Relaxed structures: V3S4

One point defect at a time was put into V3S4: S vacancy (6-fold site); S vacancy (4-fold site). The perfect cell has 28 atoms. Its lattice was held, and the atoms relaxed.

V3S4 (P63/m), relaxed in PBE (Quantum ESPRESSO):
{"group": "P6_3/m", "cell": {"a": 9.089, "c": 3.244}, "sites": [["S", "2d", "1/3", "2/3", 0.75], ["S", "6h", 0.052, 0.7054, 0.25], ["V", "6h", 0.1183, 0.4889, 0.25]]}

A neutral S vacancy (6-fold site) in V3S4 (P63/m), 28-atom cell, relaxed in r2SCAN (VASP):
{"group": "P-6", "cell": {"a": 9.075, "c": 6.489}, "sites": [["S", "1e", "2/3", "1/3", 0], ["S", "2h", "1/3", "2/3", 0.2558], ["S", "3j", 0.0547, 0.7084, 0], ["S", "3k", 0.0438, 0.7031, 0.5], ["S", "6l", 0.3545, 0.0574, 0.2495], ["V", "3j", 0.1194, 0.4904, 0], ["V", "3k", 0.1056, 0.4861, 0.5], ["V", "6l", 0.4834, 0.3675, 0.2421]]}

A neutral S vacancy (6-fold site) in V3S4 (P63/m), 28-atom cell, relaxed in PBE (Quantum ESPRESSO):
{"group": "P-6", "cell": {"a": 9.089, "c": 6.488}, "sites": [["S", "1e", "2/3", "1/3", 0], ["S", "2h", "1/3", "2/3", 0.2554], ["S", "3j", 0.0547, 0.707, 0], ["S", "3k", 0.0444, 0.7021, 0.5], ["S", "6l", 0.355, 0.0569, 0.25], ["V", "3j", 0.1237, 0.4914, 0], ["V", "3k", 0.111, 0.4872, 0.5], ["V", "6l", 0.4839, 0.3657, 0.2424]]}
